Relaxed structures: Cd2SSe

The S and Se atoms of Cd2SSe were arranged in different patterns on the sites that they share. All patterns used one cell of 16 atoms with 8 of these sites, and the atoms and the lattice relaxed.

Cd2SSe (R3m), R3m order with 25% unlike pairs, relaxed in PBE (VASP):
{"group": "R3m", "cell": {"a": 4.288, "c": 84.14}, "sites": [["Cd", "3a", 0, 0, 0.1258], ["Cd", "3a", 0, 0, 0.2491], ["Cd", "3a", 0, 0, 0.3758], ["Cd", "3a", 0, 0, 0.4992], ["Cd", "3a", 0, 0, 0.6258], ["Cd", "3a", 0, 0, 0.7525], ["Cd", "3a", 0, 0, 0.8724], ["Cd", "3a", 0, 0, 0.9991], ["S", "3a", 0, 0, 0.0953], ["S", "3a", 0, 0, 0.4686], ["S", "3a", 0, 0, 0.8419], ["S", "3a", 0, 0, 0.9686], ["Se", "3a", 0, 0, 0.2173], ["Se", "3a", 0, 0, 0.344], ["Se", "3a", 0, 0, 0.5939], ["Se", "3a", 0, 0, 0.7206]]}

Cd2SSe (R3m), R3m order with 50% unlike pairs, relaxed in PBE (VASP):
{"group": "R3m", "cell": {"a": 4.288, "c": 21.039}, "sites": [["Cd", "3a", 0, 0, 0.0042], ["Cd", "3a", 0, 0, 0.4973], ["S", "3a", 0, 0, 0.1262], ["Se", "3a", 0, 0, 0.6248]]}

Cd2SSe (R3m), R3m order with 38% unlike pairs, relaxed in PBE (VASP):
{"group": "R3m", "cell": {"a": 4.288, "c": 84.125}, "sites": [["Cd", "3a", 0, 0, 0.1261], ["Cd", "3a", 0, 0, 0.2494], ["Cd", "3a", 0, 0, 0.3761], ["Cd", "3a", 0, 0, 0.4994], ["Cd", "3a", 0, 0, 0.6261], ["Cd", "3a", 0, 0, 0.7494], ["Cd", "3a", 0, 0, 0.8727], ["Cd", "3a", 0, 0, 0.9994], ["S", "3a", 0, 0, 0.4688], ["S", "3a", 0, 0, 0.7189], ["S", "3a", 0, 0, 0.8422], ["S", "3a", 0, 0, 0.9689], ["Se", "3a", 0, 0, 0.0942], ["Se", "3a", 0, 0, 0.2176], ["Se", "3a", 0, 0, 0.3442], ["Se", "3a", 0, 0, 0.5942]]}

Cd2SSe (R3m), R3m order with 12% unlike pairs, relaxed in PBE (VASP):
{"group": "R3m", "cell": {"a": 4.288, "c": 84.131}, "sites": [["Cd", "3a", 0, 0, 0.0035], ["Cd", "3a", 0, 0, 0.1235], ["Cd", "3a", 0, 0, 0.2502], ["Cd", "3a", 0, 0, 0.3768], ["Cd", "3a", 0, 0, 0.4968], ["Cd", "3a", 0, 0, 0.6269], ["Cd", "3a", 0, 0, 0.7501], ["Cd", "3a", 0, 0, 0.8735], ["S", "3a", 0, 0, 0.0341], ["S", "3a", 0, 0, 0.1541], ["S", "3a", 0, 0, 0.4074], ["S", "3a", 0, 0, 0.7807], ["Se", "3a", 0, 0, 0.282], ["Se", "3a", 0, 0, 0.5287], ["Se", "3a", 0, 0, 0.6587], ["Se", "3a", 0, 0, 0.9054]]}
